Relaxed structures: InGaP2

One point defect at a time was put into InGaP2: Ga-on-In antisite; Li interstitial. The perfect cell has 28 atoms. Its lattice was held, and the atoms relaxed.

A neutral Ga-on-In antisite in InGaP2 (R3m), 28-atom cell, relaxed in PBE (Quantum ESPRESSO):
{"group": "R3", "cell": {"a": 10.718, "c": 19.92}, "sites": [["Ga", "3a", 0, 0, 0.1421], ["Ga", "3a", 0, 0, 0.6434], ["Ga", "9b", 0.0466, 0.8113, 0.8079], ["Ga", "9b", 0.1447, 0.4302, 0.1441], ["In", "9b", 0.0504, 0.8094, 0.3085], ["In", "9b", 0.1417, 0.4254, 0.643], ["P", "3a", 0, 0, 0.0227], ["P", "3a", 0, 0, 0.5204], ["P", "9b", 0.0444, 0.8194, 0.6874], ["P", "9b", 0.0461, 0.808, 0.1788], ["P", "9b", 0.1423, 0.4284, 0.5134], ["P", "9b", 0.1457, 0.4292, 0.0241]]}

A neutral Li interstitial in InGaP2 (R3m), 28-atom cell, relaxed in PBE (Quantum ESPRESSO):
{"group": "R3", "cell": {"a": 10.718, "c": 19.92}, "sites": [["Ga", "3a", 0, 0, 0.7112], ["Ga", "9b", 0.0469, 0.8091, 0.3776], ["Ga", "9b", 0.1394, 0.4246, 0.7123], ["In", "3a", 0, 0, 0.2123], ["In", "9b", 0.0488, 0.8048, 0.8743], ["In", "9b", 0.1447, 0.4305, 0.2088], ["Li", "3a", 0, 0, 0.9611], ["P", "3a", 0, 0, 0.0829], ["P", "3a", 0, 0, 0.5919], ["P", "9b", 0.0465, 0.8092, 0.7464], ["P", "9b", 0.0505, 0.8111, 0.2583], ["P", "9b", 0.1427, 0.4286, 0.5911], ["P", "9b", 0.1432, 0.4301, 0.0803]]}
